Relaxed structures: BaTiPb2O6

In BaTiPb2O6, every Ti atom was replaced by Zr or Hf. Each began in the structure of BaTiPb2O6, and the atoms and the lattice relaxed within its symmetry.

BaTiPb2O6 (P4mm), relaxed in HSE06 (VASP):
{"group": "P4mm", "cell": {"a": 3.973, "c": 9.298}, "sites": [["Ba", "1b", 0.5, 0.5, 0.2671], ["O", "1a", 0, 0, 0.198], ["O", "1a", 0, 0, 0.7646], ["O", "2c", 0, 0.5, 0.4652], ["O", "2c", 0, 0.5, 0.9837], ["Pb", "1a", 0, 0, 0.5426], ["Pb", "1b", 0.5, 0.5, 0.8186], ["Ti", "1a", 0, 0, 0.0112]]}

BaTiPb2O6 (P4mm), relaxed in PBEsol (VASP):
{"group": "P4mm", "cell": {"a": 3.979, "c": 9.16}, "sites": [["Ba", "1b", 0.5, 0.5, 0.2613], ["O", "1a", 0, 0, 0.2044], ["O", "1a", 0, 0, 0.769], ["O", "2c", 0, 0.5, 0.4594], ["O", "2c", 0, 0.5, 0.9877], ["Pb", "1a", 0, 0, 0.5401], ["Pb", "1b", 0.5, 0.5, 0.8182], ["Ti", "1a", 0, 0, 0.0126]]}

BaTiPb2O6 (P4mm), relaxed in optPBE-vdW (VASP):
{"group": "P4mm", "cell": {"a": 4.03, "c": 9.428}, "sites": [["Ba", "1b", 0.5, 0.5, 0.2634], ["O", "1a", 0, 0, 0.201], ["O", "1a", 0, 0, 0.7672], ["O", "2c", 0, 0.5, 0.4591], ["O", "2c", 0, 0.5, 0.9875], ["Pb", "1a", 0, 0, 0.542], ["Pb", "1b", 0.5, 0.5, 0.8194], ["Ti", "1a", 0, 0, 0.0138]]}

BaZrPb2O6 (P4mm), unstable to distortion according to a learned potential, relaxed in PBEsol (VASP):
{"group": "P4mm", "cell": {"a": 4.201, "c": 8.549}, "sites": [["Ba", "1b", 0.5, 0.5, 0.2703], ["O", "1a", 0, 0, 0.2387], ["O", "1a", 0, 0, 0.7584], ["O", "2c", 0, 0.5, 0.473], ["O", "2c", 0, 0.5, 0.9874], ["Pb", "1a", 0, 0, 0.5105], ["Pb", "1b", 0.5, 0.5, 0.7961], ["Zr", "1a", 0, 0, 0.0052]]}

BaZrPb2O6 (P4mm), unstable to distortion according to a learned potential, relaxed in r2SCAN (VASP):
{"group": "P4mm", "cell": {"a": 4.223, "c": 8.535}, "sites": [["Ba", "1b", 0.5, 0.5, 0.269], ["O", "1a", 0, 0, 0.2392], ["O", "1a", 0, 0, 0.7567], ["O", "2c", 0, 0.5, 0.4798], ["O", "2c", 0, 0.5, 0.9873], ["Pb", "1a", 0, 0, 0.5084], ["Pb", "1b", 0.5, 0.5, 0.7895], ["Zr", "1a", 0, 0, 0.0029]]}

BaZrPb2O6 (P4mm), unstable to distortion according to a learned potential, relaxed in optPBE-vdW (VASP):
{"group": "P4mm", "cell": {"a": 4.255, "c": 8.727}, "sites": [["Ba", "1b", 0.5, 0.5, 0.2693], ["O", "1a", 0, 0, 0.2359], ["O", "1a", 0, 0, 0.7596], ["O", "2c", 0, 0.5, 0.4715], ["O", "2c", 0, 0.5, 0.988], ["Pb", "1a", 0, 0, 0.5128], ["Pb", "1b", 0.5, 0.5, 0.7972], ["Zr", "1a", 0, 0, 0.0061]]}

BaHfPb2O6 (P4mm), unstable to distortion according to a learned potential, relaxed in PBEsol (VASP) (doubtful: two programs disagree under PBEsol):
{"group": "P4mm", "cell": {"a": 4.176, "c": 8.531}, "sites": [["Ba", "1b", 0.5, 0.5, 0.2674], ["Hf", "1a", 0, 0, 0.0045], ["O", "1a", 0, 0, 0.2371], ["O", "1a", 0, 0, 0.7602], ["O", "2c", 0, 0.5, 0.4738], ["O", "2c", 0, 0.5, 0.9888], ["Pb", "1a", 0, 0, 0.5108], ["Pb", "1b", 0.5, 0.5, 0.795]]}

BaHfPb2O6 (P4mm), unstable to distortion according to a learned potential, relaxed in optPBE-vdW (VASP):
{"group": "P4mm", "cell": {"a": 4.231, "c": 8.711}, "sites": [["Ba", "1b", 0.5, 0.5, 0.2668], ["Hf", "1a", 0, 0, 0.0053], ["O", "1a", 0, 0, 0.2344], ["O", "1a", 0, 0, 0.7614], ["O", "2c", 0, 0.5, 0.4723], ["O", "2c", 0, 0.5, 0.989], ["Pb", "1a", 0, 0, 0.5133], ["Pb", "1b", 0.5, 0.5, 0.7963]]}
